Zn4CdS3Se2 (I4mm)

Zn4CdS3Se2 was built from Pb4CdS3Se2 (I4mm; itself made from PbS by substitution) by replacing Pb by Zn.

Method
The DFT code relaxed the cell in r2SCAN, with the DFT code's soft PAW datasets, plane waves to 500 eV, Gaussian smearing of 0.1 eV. A copy was also relaxed with PBEsol and the machine-learned potential SevenNet-0.

Computing times, on virtual CPUs of a shared AMD EPYC server
Method | k-points | One run
r2SCAN | 9×9×9 | 2.4 min on 1 CPU
PBEsol | 9×9×9 | 87 s on 1 CPU
HSE06 | 9×9×9 | 82 s on 16 CPUs
SevenNet-0 | n/a | under 1 s on 1 CPU
One run is the wall time to compute the 10-atom cell from scratch, at fixed geometry with those k-points, plus any analysis of its bands, orbitals and charges, which differs between methods.

The cell's proportions changed by 24% as it relaxed. A machine-learned potential finds that this structure, once disturbed, distorts and gains at least 199 meV per atom. The formation energy's elemental references include the S8 molecule. The density of states is a broadened average over interpolated bands, and can be 20% or more from the value at the Fermi level itself.

Structure
data_Zn4CdS3Se2
_symmetry_space_group_name_H-M 'I4mm'
_symmetry_Int_Tables_number 107
_cell_length_a 3.554
_cell_length_b 3.554
_cell_length_c 30.782
_cell_angle_alpha 90
_cell_angle_beta 90
_cell_angle_gamma 90
loop_
_atom_site_label
_atom_site_fract_x
_atom_site_fract_y
_atom_site_fract_z
S1 0 0 0.2826
S2 0 0 0.6895
S3 0 0 0.096
Se1 0 0 0.8797
Se2 0 0 0.4978
Cd1 0 0 0.4125
Zn1 0 0 0.0208
Zn2 0 0 0.7996
Zn3 0 0 0.2072
Zn4 0 0 0.6143

Properties
Property | r2SCAN | PBEsol | SevenNet-0
Formation energy (eV/atom) | −0.640 | −0.498 | −0.534
Volume per atom (Å³) | 19.44 | 18.87 | 19.99
Bulk modulus (GPa) | n/a | n/a | 63
Density of states at E_F (states/eV per atom) | 0.08 | 0.12 | n/a
Highest phonon at Γ (cm⁻¹) | 325 | 315 | 293

It has no band gap in r2SCAN.

Stability
At 0 K, r2SCAN finds it unstable, with imaginary vibration at the zone centre (down to 35i cm⁻¹), though PBEsol finds no imaginary vibration at the zone centre.